Relaxed structures: CdZn2S3

In CdZn2S3, one Cd atom in 5 was replaced by Ga, Ag or In. All runs used one cell of 30 atoms, in which the atoms and the lattice relaxed.

CdZn2S3 (Imm2), relaxed in r2SCAN+D3(BJ):
{"group": "Imm2", "cell": {"a": 3.878, "b": 11.709, "c": 5.55}, "sites": [["Cd", "2a", 0, 0, 0.9957], ["S", "2b", 0, 0.5, 0.7841], ["S", "4d", 0, 0.1768, 0.7349], ["Zn", "4d", 0, 0.3304, 0.0002]]}

Ga substituting for Cd in CdZn2S3 (Imm2), 1 in 5, relaxed in r2SCAN:
30
Lattice="-5.8321 5.9032 -2.7787 5.8321 5.9032 2.7787 7.7799 0 -5.565" pbc="T T T"
Ga 1.953 5.903 -8.305
Zn 3.881 3.902 -5.571
Zn 3.881 7.905 -5.571
S -0.018 5.903 -4.367
S 3.887 5.903 -4.372
S 7.805 5.903 -4.358
S 3.881 2.088 -4.088
S 7.774 2.075 -4.131
S 3.881 9.718 -4.088
S 7.774 9.732 -4.131
Zn 1.936 2.006 -2.772
Zn 5.834 2.001 -2.792
Cd -1.971 5.903 -2.761
Cd 1.939 5.903 -2.766
Cd 5.844 5.903 -2.77
Cd 9.752 5.903 -2.752
Zn 1.936 9.8 -2.772
Zn 5.834 9.805 -2.792
S -1.947 3.82 -1.31
S 1.954 3.826 -1.304
S 5.836 3.817 -1.317
S -1.947 7.986 -1.31
S 1.954 7.981 -1.304
S 5.836 7.989 -1.317
Zn 0.002 3.915 -0.003
Zn 3.905 3.903 0.007
Zn 0.002 7.892 -0.003
Zn 3.905 7.903 0.007
S 7.689 5.903 1.24
S 3.979 5.903 1.252

Ga substituting for Cd in CdZn2S3 (Imm2), 1 in 5, relaxed in PBEsol:
30
Lattice="-5.7974 5.8598 -2.759 5.7974 5.8598 2.759 7.733 0 -5.5248" pbc="T T T"
Ga 1.938 5.86 -8.245
Zn 3.859 3.876 -5.53
Zn 3.859 7.844 -5.53
S -0.018 5.86 -4.328
S 3.863 5.86 -4.332
S 7.758 5.86 -4.321
S 7.728 2.045 -4.108
S 3.857 2.069 -4.062
S 3.857 9.651 -4.062
S 7.728 9.675 -4.108
Zn 1.924 1.991 -2.752
Zn 5.797 1.984 -2.773
Cd 5.809 5.86 -2.75
Zn 1.924 9.729 -2.752
Zn 5.797 9.735 -2.773
Cd -1.956 5.86 -2.74
Cd 1.926 5.86 -2.744
Cd 9.691 5.86 -2.733
S -1.935 3.795 -1.302
S 1.943 3.801 -1.295
S 5.803 3.793 -1.31
S -1.935 7.924 -1.302
S 1.943 7.918 -1.295
S 5.803 7.927 -1.31
Zn 0.002 3.886 -0.005
Zn 3.882 3.874 0.005
Zn 0.002 7.834 -0.005
Zn 3.882 7.845 0.005
S 3.953 5.86 1.249
S 7.643 5.86 1.241

Ga substituting for Cd in CdZn2S3 (Imm2), 1 in 5, relaxed in r2SCAN+D3(BJ):
30
Lattice="-5.8003 5.874 -2.7648 5.8003 5.874 2.7648 7.7373 0 -5.537" pbc="T T T"
Ga 1.942 5.874 -8.259
Zn 3.861 3.883 -5.542
Zn 3.861 7.865 -5.542
S 3.866 5.874 -4.351
S -0.019 5.874 -4.347
S 7.763 5.874 -4.338
S 3.86 2.079 -4.068
S 7.731 2.064 -4.111
S 3.86 9.669 -4.068
S 7.731 9.683 -4.111
Zn 1.926 1.995 -2.758
Zn 5.803 1.991 -2.779
Cd 5.812 5.874 -2.753
Zn 1.926 9.752 -2.758
Zn 5.803 9.756 -2.779
Cd -1.962 5.874 -2.747
Cd 1.927 5.874 -2.75
Cd 9.7 5.874 -2.737
S -1.936 3.8 -1.304
S 1.944 3.806 -1.297
S 5.805 3.797 -1.31
S -1.936 7.947 -1.304
S 1.944 7.942 -1.297
S 5.805 7.951 -1.31
Zn 0.001 3.895 -0.004
Zn 3.883 3.885 0.007
Zn 0.001 7.852 -0.004
Zn 3.883 7.863 0.007
S 3.96 5.874 1.246
S 7.644 5.874 1.233

Ga substituting for Cd in CdZn2S3 (Imm2), 1 in 5, relaxed in HSE06:
30
Lattice="-5.8735 5.9306 -2.7934 5.8735 5.9306 2.7934 7.8307 0 -5.5855" pbc="T T T"
Ga 1.957 5.931 -8.347
Zn 3.907 3.922 -5.592
Zn 3.907 7.94 -5.592
S -0.02 5.931 -4.367
S 3.913 5.931 -4.373
S 7.856 5.931 -4.358
S 7.828 2.064 -4.154
S 7.828 9.797 -4.154
S 3.905 2.087 -4.109
S 3.905 9.774 -4.109
Zn 1.946 2.014 -2.783
Zn 5.871 2.006 -2.801
Cd -1.983 5.931 -2.774
Cd 1.952 5.931 -2.781
Cd 5.882 5.931 -2.785
Cd 9.814 5.931 -2.764
Zn 1.946 9.847 -2.783
Zn 5.871 9.855 -2.801
S -1.959 3.846 -1.321
S 5.878 3.845 -1.328
S 1.966 3.853 -1.314
S -1.959 8.015 -1.321
S 1.966 8.008 -1.314
S 5.878 8.017 -1.328
Zn 0.002 3.933 -0.002
Zn 3.932 3.921 0.005
Zn 0.002 7.928 -0.002
Zn 3.932 7.94 0.005
S 4.007 5.931 1.273
S 7.741 5.931 1.271

Ag substituting for Cd in CdZn2S3 (Imm2), 1 in 5, relaxed in r2SCAN:
30
Lattice="-5.8016 5.8647 -2.8063 5.8016 5.8647 2.8063 7.726 0 -5.5926" pbc="T T T"
Ag 1.936 5.865 -8.369
Zn 3.837 3.876 -5.598
Zn 7.722 3.851 -5.575
Zn 3.837 7.853 -5.598
Zn 7.722 7.879 -5.575
S -0.033 5.865 -4.374
S 3.861 5.865 -4.376
S 7.757 5.865 -4.384
S 3.869 2.064 -4.113
S 7.73 2.056 -4.109
S 3.869 9.665 -4.113
S 7.73 9.674 -4.109
Zn 1.926 1.977 -2.802
Zn 5.814 1.977 -2.803
Cd -2 5.865 -2.769
Cd 1.915 5.865 -2.765
Cd 5.814 5.865 -2.773
Cd 9.723 5.865 -2.781
Zn 1.926 9.752 -2.802
Zn 5.814 9.752 -2.803
S -1.939 3.788 -1.314
S 1.928 3.782 -1.318
S 5.798 3.785 -1.321
S -1.939 7.941 -1.314
S 1.928 7.947 -1.318
S 5.798 7.944 -1.321
Zn 3.866 3.883 0.005
Zn 3.866 7.846 0.005
S 3.921 5.865 1.195
S 7.692 5.865 1.205

Ag substituting for Cd in CdZn2S3 (Imm2), 1 in 5, relaxed in PBEsol:
30
Lattice="-5.7643 5.8203 -2.7832 5.7643 5.8203 2.7832 7.6757 0 -5.5455" pbc="T T T"
Ag 1.92 5.82 -8.296
Zn 3.81 3.847 -5.554
Zn 3.81 7.794 -5.554
Zn 7.67 3.822 -5.529
Zn 7.67 7.818 -5.529
S -0.032 5.82 -4.333
S 3.836 5.82 -4.335
S 7.705 5.82 -4.342
S 3.843 2.045 -4.08
S 7.68 2.025 -4.087
S 3.843 9.596 -4.08
S 7.68 9.616 -4.087
Zn 1.915 1.958 -2.776
Zn 5.777 1.963 -2.782
Cd 9.658 5.82 -2.759
Zn 1.915 9.683 -2.776
Zn 5.777 9.678 -2.782
Cd -1.985 5.82 -2.75
Cd 1.903 5.82 -2.743
Cd 5.775 5.82 -2.749
S -1.927 3.763 -1.306
S 1.916 3.759 -1.308
S 5.762 3.761 -1.31
S -1.927 7.877 -1.306
S 1.916 7.882 -1.308
S 5.762 7.88 -1.31
Zn 3.84 3.858 0.006
Zn 3.84 7.782 0.006
S 3.905 5.82 1.203
S 7.633 5.82 1.214

Ag substituting for Cd in CdZn2S3 (Imm2), 1 in 5, relaxed in r2SCAN+D3(BJ):
30
Lattice="-5.7679 5.834 -2.7937 5.7679 5.834 2.7937 7.6809 0 -5.5674" pbc="T T T"
Ag 1.925 5.834 -8.327
Zn 7.677 3.83 -5.551
Zn 3.815 3.856 -5.573
Zn 3.815 7.812 -5.573
Zn 7.677 7.837 -5.551
S -0.035 5.834 -4.353
S 3.839 5.834 -4.356
S 7.713 5.834 -4.366
S 7.685 2.044 -4.092
S 3.846 2.054 -4.094
S 3.846 9.614 -4.094
S 7.685 9.624 -4.092
Zn 1.915 1.967 -2.791
Zn 5.78 1.965 -2.791
Cd -1.993 5.834 -2.754
Cd 5.782 5.834 -2.758
Cd 9.669 5.834 -2.767
Zn 1.915 9.701 -2.791
Zn 5.78 9.702 -2.791
Cd 1.903 5.834 -2.75
S -1.928 3.767 -1.308
S 1.917 3.761 -1.311
S 5.765 3.764 -1.315
S -1.928 7.901 -1.308
S 1.917 7.907 -1.311
S 5.765 7.904 -1.315
Zn 3.843 3.862 0.004
Zn 3.843 7.806 0.004
S 3.901 5.834 1.189
S 7.644 5.834 1.199

In substituting for Cd in CdZn2S3 (Imm2), 1 in 5, relaxed in r2SCAN:
30
Lattice="-5.8512 5.9299 -2.801 5.8512 5.9299 2.801 7.7995 0 -5.5976" pbc="T T T"
In 1.936 5.93 -8.315
Zn 3.923 3.905 -5.582
Zn 3.923 7.955 -5.582
S 0.009 5.93 -4.392
S 3.9 5.93 -4.407
S 7.802 5.93 -4.388
S 3.918 2.089 -4.107
S 7.807 2.213 -4.061
S 7.807 9.647 -4.061
S 3.918 9.771 -4.107
Zn 1.949 2.02 -2.821
Zn 5.846 2.022 -2.771
Cd -1.953 5.93 -2.789
Cd 1.961 5.93 -2.78
Cd 5.846 5.93 -2.784
Cd 9.746 5.93 -2.766
Zn 1.949 9.84 -2.821
Zn 5.846 9.838 -2.771
S -1.949 3.838 -1.331
S 1.942 3.83 -1.336
S 5.838 3.848 -1.311
S -1.949 8.022 -1.331
S 1.942 8.03 -1.336
S 5.838 8.011 -1.311
Zn 3.885 3.907 -0.013
Zn 0 3.954 -0.014
Zn 0 7.906 -0.014
Zn 3.885 7.952 -0.013
S 3.874 5.93 1.174
S 7.806 5.93 1.175

In substituting for Cd in CdZn2S3 (Imm2), 1 in 5, relaxed in PBEsol:
30
Lattice="-5.8154 5.884 -2.7802 5.8154 5.884 2.7802 7.7535 0 -5.5594" pbc="T T T"
In 1.929 5.884 -8.268
Zn 3.901 3.879 -5.544
Zn 3.901 7.889 -5.544
S 0.011 5.884 -4.352
S 3.877 5.884 -4.367
S 7.756 5.884 -4.349
S 3.893 2.07 -4.082
S 3.893 9.698 -4.082
S 7.759 2.18 -4.038
S 7.759 9.588 -4.038
Zn 1.936 2.006 -2.803
Zn 5.808 2.003 -2.753
Cd -1.937 5.884 -2.767
Cd 1.95 5.884 -2.757
Cd 5.812 5.884 -2.766
Zn 1.936 9.762 -2.803
Zn 5.808 9.765 -2.753
Cd 9.686 5.884 -2.745
S -1.937 3.813 -1.322
S 1.931 3.804 -1.327
S 5.803 3.822 -1.306
S 5.803 7.946 -1.306
S -1.937 7.955 -1.322
S 1.931 7.964 -1.327
Zn 0 3.923 -0.015
Zn 3.863 3.876 -0.014
Zn 0 7.845 -0.015
Zn 3.863 7.892 -0.014
S 3.844 5.884 1.171
S 7.768 5.884 1.169

In substituting for Cd in CdZn2S3 (Imm2), 1 in 5, relaxed in r2SCAN+D3(BJ):
30
Lattice="-5.8179 5.9004 -2.7874 5.8179 5.9004 2.7874 7.7548 0 -5.5698" pbc="T T T"
In 1.923 5.9 -8.267
Zn 3.902 3.885 -5.555
Zn 3.902 7.915 -5.555
S 0.01 5.9 -4.37
S 3.878 5.9 -4.387
S 7.758 5.9 -4.368
S 3.896 2.079 -4.087
S 3.896 9.722 -4.087
S 7.762 2.206 -4.039
S 7.762 9.595 -4.039
Zn 1.937 2.009 -2.809
Zn 5.812 2.011 -2.756
Cd -1.944 5.9 -2.775
Cd 1.952 5.9 -2.761
Cd 5.814 5.9 -2.769
Zn 1.937 9.792 -2.809
Zn 5.812 9.79 -2.756
Cd 9.69 5.9 -2.749
S -1.938 3.818 -1.326
S 1.931 3.809 -1.331
S 5.803 3.829 -1.305
S -1.938 7.983 -1.326
S 1.931 7.992 -1.331
S 5.803 7.972 -1.305
Zn 0 3.935 -0.018
Zn 3.862 3.888 -0.012
Zn 0 7.866 -0.018
Zn 3.862 7.913 -0.012
S 3.85 5.9 1.167
S 7.76 5.9 1.17

In substituting for Cd in CdZn2S3 (Imm2), 1 in 5, relaxed in HSE06:
30
Lattice="-5.8936 5.9562 -2.8123 5.8936 5.9562 2.8123 7.8553 0 -5.6185" pbc="T T T"
In 1.952 5.956 -8.365
Zn 3.95 3.925 -5.605
Zn 3.95 7.987 -5.605
S 0.007 5.956 -4.392
S 3.929 5.956 -4.406
S 7.858 5.956 -4.384
S 3.943 2.089 -4.129
S 7.862 2.195 -4.089
S 7.862 9.718 -4.089
S 3.943 9.823 -4.129
Zn 1.961 2.029 -2.831
Zn 5.886 2.028 -2.783
Cd -1.963 5.956 -2.8
Cd 1.974 5.956 -2.796
Cd 5.887 5.956 -2.798
Cd 9.814 5.956 -2.777
Zn 1.961 9.883 -2.831
Zn 5.886 9.885 -2.783
S -1.963 3.865 -1.34
S 1.956 3.859 -1.345
S 5.881 3.874 -1.322
S -1.963 8.048 -1.34
S 5.881 8.038 -1.322
S 1.956 8.053 -1.345
Zn 3.914 3.925 -0.013
Zn 0 3.973 -0.011
Zn 0 7.94 -0.011
Zn 3.914 7.987 -0.013
S 3.903 5.956 1.198
S 7.866 5.956 1.199
